Relaxed structures: W2MoSi6

Biaxial strain was applied to W2MoSi6 in the (100) plane. Positive strain is tensile. Indices refer to the conventional cell of the ordered crystal (C222). On the hexagonal axes of the simpler crystal in which Mo and W aren't told apart, (100) is of the type {11-20}. The atoms and the rest of the lattice relaxed, so that the only stress is the imposed one.

W2MoSi6 (C222), -1.6% biaxial strain in the (100) plane, relaxed in r2SCAN (VASP):
{"group": "C222", "cell": {"a": 4.619, "b": 7.814, "c": 6.494}, "sites": [["Mo", "2c", 0, 0.5, 0.5], ["Si", "4h", 0, 0.1632, 0.5], ["Si", "8l", 0.2455, 0.0815, 0.1674], ["W", "4k", 0.25, 0.25, 0.8333]]}

W2MoSi6 (C222), -1.6% biaxial strain in the (100) plane, relaxed in PBEsol (VASP):
{"group": "C222", "cell": {"a": 4.613, "b": 7.807, "c": 6.488}, "sites": [["Mo", "2c", 0, 0.5, 0.5], ["Si", "4h", 0, 0.1635, 0.5], ["Si", "8l", 0.2461, 0.0816, 0.1676], ["W", "4k", 0.25, 0.25, 0.8333]]}

W2MoSi6 (C222), -0.8% biaxial strain in the (100) plane, relaxed in r2SCAN (VASP):
{"group": "C222", "cell": {"a": 4.6, "b": 7.877, "c": 6.547}, "sites": [["Mo", "2c", 0, 0.5, 0.5], ["Si", "4h", 0, 0.1631, 0.5], ["Si", "8l", 0.2459, 0.0816, 0.1673], ["W", "4k", 0.25, 0.25, 0.8333]]}

W2MoSi6 (C222), -0.8% biaxial strain in the (100) plane, relaxed in PBEsol (VASP):
{"group": "C222", "cell": {"a": 4.594, "b": 7.87, "c": 6.541}, "sites": [["Mo", "2c", 0, 0.5, 0.5], ["Si", "4h", 0, 0.1634, 0.5], ["Si", "8l", 0.2464, 0.0817, 0.1675], ["W", "4k", 0.25, 0.25, 0.8333]]}

W2MoSi6 (C222), +0.8% biaxial strain in the (100) plane, relaxed in r2SCAN (VASP):
{"group": "C222", "cell": {"a": 4.565, "b": 8.004, "c": 6.652}, "sites": [["Mo", "2c", 0, 0.5, 0.5], ["Si", "4h", 0, 0.1628, 0.5], ["Si", "8l", 0.2465, 0.0818, 0.1672], ["W", "4k", 0.25, 0.25, 0.8331]]}

W2MoSi6 (C222), +0.8% biaxial strain in the (100) plane, relaxed in PBEsol (VASP):
{"group": "C222", "cell": {"a": 4.558, "b": 7.997, "c": 6.646}, "sites": [["Mo", "2c", 0, 0.5, 0.5], ["Si", "4h", 0, 0.1631, 0.5], ["Si", "8l", 0.2469, 0.0819, 0.1674], ["W", "4k", 0.25, 0.25, 0.8333]]}

W2MoSi6 (C222), +1.6% biaxial strain in the (100) plane, relaxed in r2SCAN (VASP):
{"group": "C222", "cell": {"a": 4.548, "b": 8.068, "c": 6.705}, "sites": [["Mo", "2c", 0, 0.5, 0.5], ["Si", "4h", 0, 0.1626, 0.5], ["Si", "8l", 0.2468, 0.082, 0.1672], ["W", "4k", 0.25, 0.25, 0.833]]}

W2MoSi6 (C222), +1.6% biaxial strain in the (100) plane, relaxed in PBEsol (VASP):
{"group": "C222", "cell": {"a": 4.54, "b": 8.06, "c": 6.699}, "sites": [["Mo", "2c", 0, 0.5, 0.5], ["Si", "4h", 0, 0.163, 0.5], ["Si", "8l", 0.2472, 0.082, 0.1674], ["W", "4k", 0.25, 0.25, 0.8332]]}

W2MoSi6 (C222), +1.6% biaxial strain in the (100) plane, other dimensions held, relaxed in r2SCAN (VASP):
{"group": "C222", "cell": {"a": 4.582, "b": 8.068, "c": 6.705}, "sites": [["Mo", "2c", 0, 0.5, 0.5], ["Si", "4h", 0, 0.1627, 0.5], ["Si", "8l", 0.2467, 0.082, 0.1672], ["W", "4k", 0.25, 0.25, 0.833]]}

W2MoSi6 (C222), +1.6% biaxial strain in the (100) plane, other dimensions held, relaxed in PBEsol (VASP):
{"group": "C222", "cell": {"a": 4.576, "b": 8.06, "c": 6.699}, "sites": [["Mo", "2c", 0, 0.5, 0.5], ["Si", "4h", 0, 0.1631, 0.5], ["Si", "8l", 0.2472, 0.082, 0.1674], ["W", "4k", 0.25, 0.25, 0.8332]]}
